Relaxed structures: InGa3N2Sb2

Films of InGa3N2Sb2 with (010) faces were cut to different thicknesses. Each has the bulk's composition, and bare surfaces. Indices refer to the conventional cell of the ordered crystal (Cm). The in-plane lattice was held at the bulk's, and all atoms relaxed.

InGa3N2Sb2 (Cm), relaxed in r2SCAN:
{"group": "Cm", "cell": {"a": 12.288, "b": 3.836, "c": 6.812, "beta": 99.44}, "sites": [["Ga", "2a", 0.0291, 0.5, 0.559], ["Ga", "2a", 0.2328, 0.5, 0.3226], ["Ga", "2a", 0.2636, 0, 0.7042], ["In", "2a", 0.4673, 0.5, 0.9258], ["N", "2a", 0.1948, 0.5, 0.5912], ["N", "2a", 0.4264, 0, 0.7611], ["Sb", "2a", 0.1926, 0, 0.0574], ["Sb", "2a", 0.4435, 0.5, 0.3287]]}

InGa3N2Sb2 (Cm), relaxed in PBEsol:
{"group": "Cm", "cell": {"a": 12.188, "b": 3.791, "c": 6.852, "beta": 99.17}, "sites": [["Ga", "2a", 0.0291, 0.5, 0.5612], ["Ga", "2a", 0.2313, 0.5, 0.3248], ["Ga", "2a", 0.2628, 0, 0.7013], ["In", "2a", 0.4676, 0.5, 0.9258], ["N", "2a", 0.195, 0.5, 0.5935], ["N", "2a", 0.4264, 0, 0.7607], ["Sb", "2a", 0.1947, 0, 0.0572], ["Sb", "2a", 0.4432, 0.5, 0.3255]]}

The (010) surface of InGa3N2Sb2 (Cm), 3.8 Å film, relaxed in r2SCAN:
16
Lattice="6.8125 -0.0234 0 -1.9723 12.1266 0 0 0 14.8955" pbc="T T F"
Sb 3.539 7.364 5.518
Sb 5.997 3.396 5.684
In 5.782 6.058 6.48
Ga 1.27 2.629 7.086
Ga 2.098 5.82 7.059
N 1.572 0.79 7.354
N 2.498 4.009 7.43
Ga 3.194 9.235 7.35
Ga 4.18 3.172 7.545
N 0.586 6.854 7.541
N 1.511 10.072 7.465
Ga 0.284 8.692 7.81
Ga 1.111 11.883 7.837
In 6.768 -0.005 8.415
Sb 5.011 9.459 9.211
Sb 4.526 1.3 9.377

The (010) surface of InGa3N2Sb2 (Cm), 3.8 Å film, relaxed in PBEsol:
16
Lattice="6.8526 0.0001 0 -1.9425 12.0326 0 0 0 14.8955" pbc="T T F"
Sb 3.592 7.334 5.531
Sb 6.061 3.39 5.683
In 5.821 6.029 6.506
Ga 2.125 5.791 7.033
Ga 1.284 2.62 7.102
N 1.573 0.782 7.366
N 2.531 3.986 7.413
Ga 3.25 9.175 7.38
Ga 4.221 3.159 7.515
N 0.602 6.798 7.529
N 1.56 10.003 7.482
Ga 0.313 8.636 7.794
Ga 1.153 11.807 7.862
In 6.792 0.012 8.39
Sb 5.09 9.406 9.212
Sb 4.563 1.317 9.364

The (010) surface of InGa3N2Sb2 (Cm), 5.7 Å film, relaxed in r2SCAN:
24
Lattice="6.8125 -0.0234 0 -1.9723 12.1266 0 0 0 16.7909" pbc="T T F"
Sb 3.209 6.617 5.946
Sb 6.053 3.626 6.002
Ga 2.801 9.064 6.637
N 1.729 0.919 6.659
In -0.882 6.298 6.749
N 1.153 9.908 6.791
Ga 1.116 11.788 6.81
Ga 1.563 2.772 6.936
In 0.558 0.302 8.395
Sb 4.758 0.924 8.395
Ga 4.499 3.505 8.395
N 2.483 3.83 8.395
Ga 2.18 5.925 8.395
N 0.407 6.992 8.395
Ga 0.399 9.013 8.395
Sb 4.694 9.751 8.395
Ga 1.563 2.772 9.855
In -0.882 6.298 10.041
N 1.153 9.908 10
Ga 1.116 11.788 9.981
N 1.729 0.919 10.132
Ga 2.801 9.064 10.154
Sb 6.053 3.626 10.789
Sb 3.209 6.617 10.845

The (010) surface of InGa3N2Sb2 (Cm), 5.7 Å film, relaxed in PBEsol:
24
Lattice="6.8526 0.0001 0 -1.9425 12.0326 0 0 0 16.7909" pbc="T T F"
Sb 6.091 3.598 6.022
Sb 3.26 6.554 5.964
N 1.744 0.924 6.647
Ga 2.852 8.998 6.655
In -0.88 6.242 6.771
N 1.189 9.827 6.785
Ga 1.169 11.707 6.828
Ga 1.581 2.775 6.949
In 0.58 0.327 8.395
Sb 4.803 0.945 8.395
Ga 4.534 3.537 8.395
N 2.513 3.831 8.395
Ga 2.204 5.901 8.395
N 0.428 6.937 8.395
Ga 0.437 8.948 8.395
Sb 4.756 9.706 8.395
Ga 1.581 2.775 9.842
In -0.88 6.242 10.02
N 1.189 9.827 10.006
Ga 1.169 11.707 9.963
N 1.744 0.924 10.144
Ga 2.852 8.998 10.136
Sb 6.091 3.598 10.769
Sb 3.26 6.554 10.827

The (010) surface of InGa3N2Sb2 (Cm), 7.6 Å film, relaxed in r2SCAN:
32
Lattice="6.8125 -0.0234 0 -1.9723 12.1266 0 0 0 18.6864" pbc="T T F"
Sb 3.284 6.658 5.778
Sb 5.93 3.622 6.008
Ga 2.891 9.059 6.653
N 1.651 0.9 6.8
In -0.911 6.298 6.849
N 1.243 9.88 6.921
Ga 1.041 11.749 6.937
Ga 1.376 2.739 7.046
Ga 4.273 3.373 8.225
Ga 2.195 5.864 8.152
N 0.525 6.976 8.341
Sb 4.838 9.743 8.302
N 2.326 3.805 8.402
In 0.466 0.303 8.474
Sb 4.601 0.824 8.497
Ga 0.573 8.98 8.493
Ga 1.559 2.917 10.193
In -0.521 6.366 10.212
Sb 3.615 6.888 10.189
N 1.512 0.913 10.345
N 1.34 9.869 10.285
Sb 5.824 3.68 10.384
Ga 3.287 9.436 10.462
Ga 1.209 11.927 10.535
Ga 0.39 8.802 11.64
Ga 2.027 5.685 11.749
In 0.075 0.235 11.838
N 2.229 3.817 11.765
N 0.665 6.964 11.886
Ga 3.877 2.996 12.033
Sb 4.944 9.685 12.679
Sb 4.27 0.594 12.908

The (010) surface of InGa3N2Sb2 (Cm), 7.6 Å film, relaxed in PBEsol:
32
Lattice="6.8526 0.0001 0 -1.9425 12.0326 0 0 0 18.6864" pbc="T T F"
Sb 3.337 6.575 5.826
Sb 5.97 3.622 6.051
Ga 2.933 8.986 6.667
N 1.669 0.905 6.777
In -0.92 6.254 6.931
N 1.275 9.801 6.916
Ga 1.101 11.673 6.946
Ga 1.393 2.739 7.07
Ga 4.306 3.398 8.248
Ga 2.218 5.833 8.184
Sb 4.903 9.669 8.288
In 0.473 0.301 8.439
N 2.351 3.795 8.424
N 0.55 6.927 8.379
Sb 4.646 0.845 8.493
Ga 0.619 8.922 8.507
Ga 1.591 2.906 10.179
In -0.498 6.317 10.247
Sb 3.675 6.861 10.193
N 1.522 0.911 10.307
N 1.38 9.812 10.262
Sb 5.874 3.653 10.399
Ga 3.335 9.415 10.439
Ga 1.247 11.85 10.502
Ga 0.421 8.755 11.616
Ga 2.072 5.657 11.74
In 0.052 0.238 11.756
N 2.247 3.785 11.77
N 0.698 6.921 11.909
Ga 3.905 2.97 12.019
Sb 4.999 9.638 12.636
Sb 4.308 0.558 12.861

The (010) surface of InGa3N2Sb2 (Cm), 9.5 Å film, relaxed in r2SCAN:
40
Lattice="6.8125 -0.0234 0 -1.9723 12.1266 0 0 0 20.5818" pbc="T T F"
Sb 3.22 6.603 5.851
Sb 6.029 3.68 5.961
Ga 2.771 9.012 6.667
N 1.627 0.881 6.827
In -0.951 6.306 6.909
Ga 0.984 11.709 6.87
N 1.138 9.845 6.958
Ga 1.402 2.72 7.105
Ga 4.342 3.391 8.183
Ga 2.142 5.834 8.223
Sb 4.664 0.833 8.256
Sb 4.744 9.747 8.264
N 0.46 6.99 8.431
N 2.383 3.779 8.483
In 0.497 0.306 8.564
Ga 0.462 8.982 8.562
N 1.676 0.952 10.291
Ga 1.783 2.956 10.291
Sb 5.95 3.675 10.291
In -0.538 6.4 10.291
Sb 3.461 6.729 10.291
Ga 3.098 9.295 10.291
N 1.193 9.839 10.291
Ga 1.315 11.914 10.291
In 0.497 0.306 12.018
Ga 0.462 8.982 12.02
N 2.383 3.779 12.099
N 0.46 6.99 12.151
Sb 4.664 0.833 12.325
Sb 4.744 9.747 12.318
Ga 4.342 3.391 12.399
Ga 2.142 5.834 12.359
Ga 1.402 2.72 13.477
N 1.138 9.845 13.624
In -0.951 6.306 13.673
Ga 0.984 11.709 13.712
N 1.627 0.881 13.755
Ga 2.771 9.012 13.915
Sb 6.029 3.68 14.621
Sb 3.22 6.603 14.731

The (010) surface of InGa3N2Sb2 (Cm), 9.5 Å film, relaxed in PBEsol:
40
Lattice="6.8526 0.0001 0 -1.9425 12.0326 0 0 0 20.5818" pbc="T T F"
Sb 3.28 6.542 5.885
Sb 6.066 3.667 5.993
Ga 2.819 8.947 6.698
N 1.634 0.881 6.83
Ga 1.033 11.629 6.903
In -0.953 6.255 6.966
N 1.169 9.763 6.965
Ga 1.407 2.717 7.139
Ga 4.367 3.413 8.192
Ga 2.171 5.809 8.24
Sb 4.705 0.85 8.265
Sb 4.808 9.688 8.274
N 0.489 6.937 8.449
N 2.406 3.773 8.5
In 0.506 0.316 8.575
Ga 0.505 8.921 8.581
N 1.696 0.955 10.291
Ga 1.82 2.95 10.291
Sb 5.994 3.623 10.291
In -0.515 6.325 10.291
Sb 3.526 6.688 10.291
Ga 3.146 9.252 10.291
N 1.235 9.779 10.291
Ga 1.367 11.835 10.291
In 0.506 0.316 12.007
Ga 0.505 8.921 12.001
N 2.406 3.773 12.082
N 0.489 6.937 12.132
Sb 4.705 0.85 12.317
Ga 2.171 5.809 12.342
Sb 4.808 9.688 12.308
Ga 4.367 3.413 12.39
Ga 1.407 2.717 13.443
In -0.953 6.255 13.616
N 1.169 9.763 13.616
Ga 1.033 11.629 13.679
N 1.634 0.881 13.752
Ga 2.819 8.947 13.884
Sb 6.066 3.667 14.589
Sb 3.28 6.542 14.697
